Tetragonal La2HfRh4Sn3 from first principles

This crystal was built from La2HfRh4Ge3 (P-4m2) by replacing Ge by Sn.

r2SCAN: meta-GGA DFT (VASP), gave the structure
PBEsol: plane-wave DFT (VASP), relaxed for itself
PET-MAD-S 1.6: machine-learned potential, relaxed for itself
BEEF-vdW: plane-wave DFT (VASP), relaxed for itself

Computing times, on virtual CPUs of a shared Intel Xeon server
Method | k-points | One run
r2SCAN (VASP) | 7×7×3 | 2.4 min on 4 CPUs
PBEsol (VASP) | 7×7×3 | 3.8 min on 2 CPUs
BEEF-vdW (VASP) | 7×7×3 | 6 min on 2 CPUs
PET-MAD-S 1.6 | n/a | under 1 s on 1 CPU
One run is the wall time to compute the 10-atom cell from scratch, at fixed geometry with those k-points, plus any analysis of its bands, orbitals and charges, which differs between methods.

BEEF-vdW is a GGA with nonlocal correlation for dispersion forces, fitted with surface chemistry in mind. The density of states is a broadened average over interpolated bands, and can be 20% or more from the value at the Fermi level itself.

Property | Method and value
Formation energy (eV/atom) | r2SCAN gives −0.843, PBEsol gives −0.776, PET-MAD-S 1.6 gives −0.840, BEEF-vdW gives −0.753
Volume per atom (Å³) | r2SCAN gives 21.79, PBEsol gives 21.22, PET-MAD-S 1.6 gives 21.77, BEEF-vdW gives 22.40
Bulk modulus (GPa) | PET-MAD-S 1.6 gives 106
Density of states at E_F (states/eV per atom) | r2SCAN gives 0.59, PBEsol gives 0.62, BEEF-vdW gives 0.66

It has no band gap in r2SCAN.

At 0 K, PET-MAD-S 1.6 finds no imaginary vibration in a supercell of 40 atoms.

The crystal is tetragonal, P-4m2 (No. 115), with a = 4.418 Å, c = 11.163 Å. Its sites are Sn 1b (1/2, 1/2, 0), 2g (1/2, 0, 0.3730); Rh 1c (1/2, 1/2, 1/2), 1d (0, 0, 1/2), 2g (1/2, 0, 0.1367); La 2g (0, 1/2, 0.2586); Hf 1a (0, 0, 0).